NbW3S2Se6 (Pm)

NbW3S2Se6 was modelled from TaW3S2Se6 (Pm; itself made from WSe2 by substitution) by replacing Ta by Nb.

Structure relaxed by PBE+D3(BJ) in the program GPAW.

Computing times, on virtual CPUs of a shared server
Method | k-points | One run
PBE+D3(BJ) (GPAW) | 5×9×2 | 1.9 min on 6 CPUs
r2SCAN+rVV10 (VASP) | 5×9×2 | not given
One run is the wall time to compute the 12-atom cell from scratch, at fixed geometry with those k-points, plus any analysis of its bands, orbitals and charges, which differs between methods.

The density of states is a broadened average over interpolated bands, and can be 20% or more from the value at the Fermi level itself. The formation energy's elemental references include the S8 molecule.

Monoclinic, Pm (No. 6), with a = 5.682 Å, b = 3.280 Å, c = 12.503 Å, β = 90.0°
S 1b (0.833, 1/2, 0.1216), 1a (0.333, 0, 0.1217)
Se 1a (0.670, 0, 0.6187), 1b (0.833, 1/2, 0.3785), 1a (0.670, 0, 0.8861), 1b (0.164, 1/2, 0.6134), 1a (0.333, 0, 0.3784), 1b (0.164, 1/2, 0.8912)
Nb 1a (0.326, 0, 0.7525)
W 1a (0.667, 0, 0.2426), 1b (0.842, 1/2, 0.7525), 1b (0.166, 1/2, 0.2428)

Method | Formation energy (eV/atom) | Volume per atom (Å³) | Density of states within 0.4 eV of E_F (states/eV per atom)
PBE+D3(BJ) | −0.718 | 19.42 | 0.26

It has no band gap in PBE+D3(BJ), and the states at the Fermi level are mainly W d, Nb d and Se p. The tight-binding model GFN1-xTB disagrees on the volume per atom, giving 18.00 Å³.